Relaxed structures: CdZn2O3

In CdZn2O3, every Zn atom was replaced by Mg, Co or Cu. Each began in the structure of CdZn2O3, and the atoms and the lattice relaxed within its symmetry.

CdZn2O3 (Cm), relaxed in PBE (VASP):
{"group": "Cm", "cell": {"a": 12.549, "b": 3.386, "c": 8.111, "beta": 105.33}, "sites": [["Cd", "2a", 0.1108, 0, 0.2286], ["Cd", "2a", 0.4373, 0, 0.8844], ["O", "2a", 0.1034, 0.5, 0.0561], ["O", "2a", 0.1555, 0.5, 0.6793], ["O", "2a", 0.2709, 0, 0.4221], ["O", "2a", 0.3098, 0, 0.0294], ["O", "2a", 0.4312, 0.5, 0.7109], ["O", "2a", 0.4749, 0.5, 0.3564], ["Zn", "2a", 0.0595, 0, 0.6093], ["Zn", "2a", 0.2222, 0.5, 0.9399], ["Zn", "2a", 0.2795, 0.5, 0.5568], ["Zn", "2a", 0.3844, 0, 0.2874]]}

CdMg2O3 (Cm), relaxed in PBE (VASP):
{"group": "Cm", "cell": {"a": 12.439, "b": 3.389, "c": 8.075, "beta": 104.75}, "sites": [["Cd", "2a", 0.1099, 0, 0.2294], ["Cd", "2a", 0.439, 0, 0.8842], ["Mg", "2a", 0.0605, 0, 0.609], ["Mg", "2a", 0.2239, 0.5, 0.9396], ["Mg", "2a", 0.2798, 0.5, 0.5552], ["Mg", "2a", 0.384, 0, 0.2855], ["O", "2a", 0.1046, 0.5, 0.0569], ["O", "2a", 0.1558, 0.5, 0.6801], ["O", "2a", 0.2704, 0, 0.423], ["O", "2a", 0.3089, 0, 0.0292], ["O", "2a", 0.4302, 0.5, 0.7097], ["O", "2a", 0.4724, 0.5, 0.3588]]}
